Crystal record: TiRuIrPt (Pmmm)

The starting structure is a calculated one from the Alexandria database (agm005213812).

The geometry is from r2SCAN (our DFT code, 500 eV cutoff) under symmetry constraints. Values from PBEsol (our DFT code) follow a separate relaxation.

Computing times, on virtual CPUs of a shared AMD EPYC server
Method | k-points | One run
r2SCAN (our DFT code) | 10×10×10 | 66 s on 1 CPU
PBEsol (our DFT code) | 10×10×10 | 46 s on 1 CPU
TPSS (VASP) | 10×10×10 | not given
HSE06 (our DFT code) | 8×8×8 | 56 s on 4 CPUs
M06-SX (VASP) | 8×8×8 | not given
PBEsol+DMFT (w2dynamics) | 12×12×12 | not given
One run is the wall time to compute the 4-atom cell from scratch, at fixed geometry with those k-points, plus any analysis of its bands, orbitals and charges, which differs between methods. M06-SX (VASP) takes its exact exchange from every second k-point along each axis. DMFT's k-points and times are for primitive cells, which can have fewer atoms, and one run covers its bands and all the iterations of its loop.

The plasma energy is the unscreened one, from the bands' slopes on the Fermi surface, which was sampled on a fine grid of its own, and not on the k-mesh. It is not the plasmon's energy, which is shifted by transitions between bands. Among metals that have been measured, Drude fits to optical data mostly come within 10% of such values for simple and noble metals. They are up to about 40% lower for transition metals and their compounds, and lower still for strongly correlated ones. The mean over directions is a root mean square. Spin-orbit coupling can matter with Ir and Pt: in tests on metals with 5d elements, it lowered the plasma energy by 5% typically and 17% at most. The resistivity is only the part that phonons cause in a perfect, ordered crystal, by the Boltzmann equation with harmonic phonons and no thermal expansion. In tests, half of 74 compounds measured 1.1 to 2 times r2SCAN's value, or 1.2 to 2.1 times PBEsol's, in part from their defects. A quarter measured more, carbides often several times as much, and a few about a third less than was computed. Spin-orbit coupling is left out, and can matter with Ir or Pt: in tests with Ta, W, Re, Ir and Pt, leaving it out put the resistivity 4 to 36% low. The mean over directions is the inverse of the mean conductivity, and is near a polycrystal's value.

The crystal is orthorhombic (Pmmm). Its primitive cell in extended XYZ format, in Å:
4
Lattice="3.8385 0 0 0 3.8493 0 0 0 3.8871" pbc="T T T"
Ti 0 0 0
Ru 1.919 1.925 0
Ir 1.919 0 1.944
Pt 0 1.925 1.944

At 0 K, r2SCAN finds no imaginary vibration in a supercell of 192 atoms.

Method | Formation energy (eV/atom) | Volume per atom (Å³) | Resistivity from phonons at 300 K (mean over directions), in μΩ cm | Drude plasma energy (mean over directions), in eV
r2SCAN | −0.696 | 14.36 | 16.4 | 5.87
PBEsol | −0.651 | 14.14 | 15.5 | 5.86

It has no band gap in r2SCAN. It has none in HSE06 or M06-SX either. Dynamical mean-field theory (PBEsol+DMFT in w2dynamics; U = 4.7 eV and J = 0.62 eV on Ru d; U = 3.7 eV and J = 0.57 eV on Ti d) describes the paramagnet at 600 K. Such results depend on U and J. The paramagnet is a Fermi liquid. It has a mass enhancement of 1.1 and no large unscreened d moment.